NbTa3 (P2/m)

This crystal was modelled from NbMo3 (P2/m; itself made from Mo by substitution) by replacing Mo by Ta.

How was it computed?
The geometry is from PBEsol (VASP, 450 eV cutoff) under symmetry constraints. Values from the machine-learned potential PET-OMAD-S follow a separate relaxation.

Computing times, on virtual CPUs of a shared server
Method | k-points | One run
PBEsol (VASP) | 14×9×8 | 2.5 min on 1 CPU
PET-OMAD-S | n/a | under 1 s on 1 CPU
One run is the wall time to compute the 4-atom cell from scratch, at fixed geometry with those k-points, plus any analysis of its bands, orbitals and charges, which differs between methods.

The plasma energy is the unscreened one, from the bands' slopes on the Fermi surface, which was sampled on a fine grid of its own, and not on the k-mesh. It is not the plasmon's energy, which is shifted by transitions between bands. Among metals that have been measured, Drude fits to optical data mostly come within 10% of such values for simple and noble metals. They are up to about 40% lower for transition metals and their compounds, and lower still for strongly correlated ones. The mean over directions is a root mean square. Spin-orbit coupling can matter with Ta: in tests on metals with 5d elements, it lowered the plasma energy by 5% typically and 17% at most. The product ρλ of resistivity and mean free path follows from the Fermi surface alone, which was sampled on a fine grid of its own, and not on the k-mesh. It assumes one mean free path λ for all electrons, and gives neither ρ nor λ by itself. The smaller it is, the less resistivity a thin film's or wire's surfaces add. As a guide to real films it is rough: among metals that have been measured, fits to resistivity against thickness match it for some, and are larger for most, at times tenfold. The mean over directions is a harmonic one. Spin-orbit coupling can matter with Ta: in tests on W and Pt, it raised ρλ by 10 to 25%.

Where are the atoms?
The crystal is monoclinic (P2/m). Its primitive cell in POSCAR format:
NbTa3
1.0
2.837 0 -0.0035
0 4.6354 0
-0.9522 0 5.3658
Nb Ta
1 3
Direct
0.5 0 0.5
0 0 0
0.7375 0.5 0.2502
0.2625 0.5 0.7498

What does the calculation predict?
Property | PBEsol | PET-OMAD-S
Volume per atom (Å³) | 17.64 | 17.64
Drude plasma energy (mean over directions), in eV | 7.93 | n/a
Resistivity times mean free path, ρλ (mean over directions), in 10⁻¹⁶ Ω m² | 4.76 | n/a
Bulk modulus (GPa) | n/a | 169

It has no band gap in PBEsol, and the states at the Fermi level are mainly Ta d and Nb d.

What is known of its stability?
At 0 K, PET-OMAD-S finds no imaginary vibration in a supercell of 64 atoms.